Relaxed structures: Sc2Hf2Pd9Pt3

The Pt and Pd atoms of Sc2Hf2Pd9Pt3 were arranged in different patterns on the sites that they share. All patterns used one cell of 16 atoms with 12 of these sites, and the atoms and the lattice relaxed.

Sc2Hf2Pd9Pt3 (Cm), relaxed in PBEsol (Quantum ESPRESSO):
{"group": "Cm", "cell": {"a": 7.894, "b": 7.904, "c": 8.835, "beta": 116.5}, "sites": [["Hf", "4b", 0.4999, 0.249, 0.5], ["Pd", "2a", 0.0005, 0, 0.0016], ["Pd", "2a", 0.1246, 0, 0.7488], ["Pd", "2a", 0.2485, 0, 0.4981], ["Pd", "2a", 0.3753, 0, 0.2499], ["Pd", "2a", 0.3759, 0.5, 0.2524], ["Pd", "4b", 0.1257, 0.2505, 0.2514], ["Pd", "4b", 0.3743, 0.2498, 0.7488], ["Pt", "2a", 0.1239, 0.5, 0.7485], ["Pt", "2a", 0.2512, 0.5, 0.5015], ["Pt", "2a", 0.4999, 0, 0.9987], ["Sc", "4b", 0.2502, 0.2505, 0.0001]]}

Sc2Hf2Pd9Pt3 (Fmm2), relaxed in PBEsol (Quantum ESPRESSO):
{"group": "Fmm2", "cell": {"a": 7.899, "b": 7.902, "c": 15.801}, "sites": [["Hf", "8b", 0.25, 0.25, 0.2501], ["Pd", "4a", 0, 0, 0.2505], ["Pd", "4a", 0, 0, 0.5002], ["Pd", "4a", 0, 0, 0.7489], ["Pd", "8c", 0, 0.2496, 0.126], ["Pd", "8c", 0, 0.25, 0.3741], ["Pd", "8d", 0.2498, 0, 0.1258], ["Pt", "4a", 0, 0, 0.0002], ["Pt", "8d", 0.2495, 0, 0.874], ["Sc", "8b", 0.25, 0.25, 0.0001]]}

Sc2Hf2Pd9Pt3 (C2/m), relaxed in PBEsol (Quantum ESPRESSO):
{"group": "C2/m", "cell": {"a": 7.899, "b": 7.907, "c": 8.834, "beta": 116.52}, "sites": [["Hf", "4f", 0.25, 0.25, 0.5], ["Pd", "2d", 0, 0.5, 0.5], ["Pd", "4i", 0.1249, 0.5, 0.2497], ["Pd", "4i", 0.2499, 0.5, 0.9986], ["Pd", "8j", 0.1246, 0.25, 0.7491], ["Pt", "2c", 0, 0, 0.5], ["Pt", "4i", 0.1263, 0, 0.2527], ["Sc", "4g", 0, 0.2482, 0]]}
